Crystal record: Hf2Ti7 (Amm2)

The starting structure is that of Ti (P6/mmm), with 2/9 of the Ti replaced by Hf in one ordered arrangement.

How was it computed?
LDA: plane-wave DFT (Quantum ESPRESSO), gave the structure
PET-OMat-S: machine-learned potential, relaxed for itself

Computing times, on virtual CPUs of a shared server
Method | k-points | One run
LDA (Quantum ESPRESSO) | 11×5×5 | 8.9 min on 8 CPUs
PET-OMat-S | n/a | under 1 s on 1 CPU
One run is the wall time to compute the 9-atom cell from scratch, at fixed geometry with those k-points, plus any analysis of its bands, orbitals and charges, which differs between methods.

The density of states is a broadened average over interpolated bands, and can be 20% or more from the value at the Fermi level itself.

Where are the atoms?
The crystal is orthorhombic (Amm2). Its primitive cell in JSON:
{"lattice_angstrom": [[2.8459, 0.0, 0.0], [0.0, 6.789, 3.9403], [0.0, -6.789, 3.9403]], "species": ["Ti", "Ti", "Ti", "Ti", "Ti", "Ti", "Ti", "Hf", "Hf"], "fractional": [[0.5, 0.0, 0.6608], [0.5, 0.3378, 0.9957], [0.0, 0.6734, 0.3333], [0.5, 0.6608, 0.0], [0.5, 0.9957, 0.3378], [0.0, 0.3333, 0.6734], [0.5, 0.6669, 0.6669], [0.0, 0.9938, 0.9938], [0.5, 0.3382, 0.3382]]}

What is known of its stability?
At 0 K, PET-OMat-S finds no imaginary vibration in a supercell of 36 atoms.

What does the calculation predict?
Property | LDA | PET-OMat-S
Formation energy (eV/atom) | 0.007 | 0.037
Volume per atom (Å³) | 16.92 | 18.33
Bulk modulus (GPa) | n/a | 100
Density of states at E_F (states/eV per atom) | 0.94 | n/a

It has no band gap in LDA, and the states at the Fermi level are mainly Ti d.